Relaxed structures: CdZn3S2Se2

Films of CdZn3S2Se2 with (11-20) faces were cut to different thicknesses. Each has the bulk's composition, and bare surfaces. Indices refer to the conventional cell of the ordered crystal (P3m1). The in-plane lattice was held at the bulk's, and all atoms relaxed.

The (11-20) surface of CdZn3S2Se2 (P3m1), 4.0 Å film, relaxed in PBE:
16
Lattice="13.3157 0 0 0 6.954 0 0 0 15.0074" pbc="T T F"
Se 1.101 5.738 6.079
Se 4.309 3.381 6.31
S 10.799 3.431 6.496
S 7.614 1.337 6.575
Zn 3.257 5.394 7.116
Zn 6.554 3.265 7.171
Cd 13.19 3.714 7.165
Zn 9.77 1.555 7.286
Zn 9.77 5.032 7.721
Cd 13.19 0.237 7.842
Zn 6.554 6.742 7.837
Zn 3.257 1.918 7.891
S 7.614 4.814 8.432
S 10.799 6.908 8.511
Se 4.309 6.858 8.698
Se 1.101 2.261 8.928

The (11-20) surface of CdZn3S2Se2 (P3m1), 6.0 Å film, relaxed in PBE:
24
Lattice="13.3157 0 0 0 6.954 0 0 0 17.0149" pbc="T T F"
Se 1.027 5.967 6.129
Se 4.281 3.306 6.322
S 7.57 1.14 6.55
S 10.605 3.552 6.486
Cd 13.061 3.791 6.688
Zn 3.255 5.407 6.862
Zn 9.766 1.507 7.029
Zn 6.589 3.17 6.968
Zn 6.848 0.022 8.507
Se 1.036 2.378 8.507
Zn 3.549 2.369 8.507
Zn 9.951 4.609 8.507
S 7.544 4.664 8.507
Cd 0.136 6.847 8.507
Se 4.307 6.907 8.507
S 10.778 6.928 8.507
Zn 9.766 1.507 9.986
Zn 6.589 3.17 10.047
Zn 3.255 5.407 10.153
Cd 13.061 3.791 10.327
S 7.57 1.14 10.465
S 10.605 3.552 10.529
Se 4.281 3.306 10.693
Se 1.027 5.967 10.886

The (11-20) surface of CdZn3S2Se2 (P3m1), 8.0 Å film, relaxed in PBE:
32
Lattice="13.3157 0 0 0 6.954 0 0 0 19.0223" pbc="T T F"
Se 1.041 5.9 5.986
Se 4.301 3.346 6.29
S 10.595 3.526 6.508
S 7.557 1.191 6.603
Cd 13.048 3.798 6.743
Zn 3.222 5.4 6.91
Zn 6.559 3.196 7.097
Zn 9.731 1.526 7.179
Cd 0.016 6.892 8.218
Zn 3.493 2.312 8.363
Zn 9.939 4.642 8.444
Zn 6.798 6.953 8.442
Se 1.003 2.36 8.517
Se 4.285 6.896 8.532
S 7.544 4.672 8.583
S 10.737 6.93 8.575
S 7.544 1.195 10.44
S 10.737 3.453 10.448
Se 4.285 3.419 10.491
Se 1.003 5.837 10.505
Zn 9.939 1.165 10.578
Zn 6.798 3.476 10.58
Zn 3.493 5.789 10.66
Cd 0.016 3.415 10.804
Zn 9.731 5.003 11.843
Zn 6.559 6.673 11.925
Zn 3.222 1.923 12.113
Cd 13.048 0.321 12.279
S 7.557 4.668 12.419
S 10.595 0.049 12.514
Se 4.301 6.823 12.732
Se 1.041 2.423 13.036

The (11-20) surface of CdZn3S2Se2 (P3m1), 10.0 Å film, relaxed in PBE:
40
Lattice="13.3157 0 0 0 6.954 0 0 0 21.0297" pbc="T T F"
Se 1.028 5.938 5.961
Se 4.307 3.351 6.295
S 10.556 3.543 6.553
Cd 13.012 3.833 6.634
S 7.54 1.184 6.661
Zn 3.21 5.406 6.863
Zn 6.556 3.203 7.112
Zn 9.716 1.528 7.197
Cd 0.019 6.879 8.24
Se 1.009 2.356 8.346
Zn 3.502 2.325 8.385
Zn 6.793 0.013 8.533
Zn 9.922 4.626 8.531
Se 4.278 6.908 8.482
S 7.534 4.682 8.606
S 10.735 6.915 8.575
Zn 9.956 1.134 10.515
S 7.546 1.159 10.515
Se 4.292 3.406 10.515
Cd 13.233 3.403 10.515
Zn 6.796 3.461 10.515
S 10.66 3.453 10.515
Se 0.962 5.836 10.515
Zn 3.449 5.754 10.515
S 7.534 4.682 12.423
Zn 6.793 0.013 12.496
Zn 9.922 4.626 12.498
Se 4.278 6.908 12.548
S 10.735 6.915 12.455
Zn 3.502 2.325 12.645
Se 1.009 2.356 12.684
Cd 0.019 6.879 12.79
Zn 9.716 1.528 13.832
Zn 6.556 3.203 13.917
Zn 3.21 5.406 14.167
S 7.54 1.184 14.369
Cd 13.012 3.833 14.396
S 10.556 3.543 14.476
Se 4.307 3.351 14.735
Se 1.028 5.938 15.068
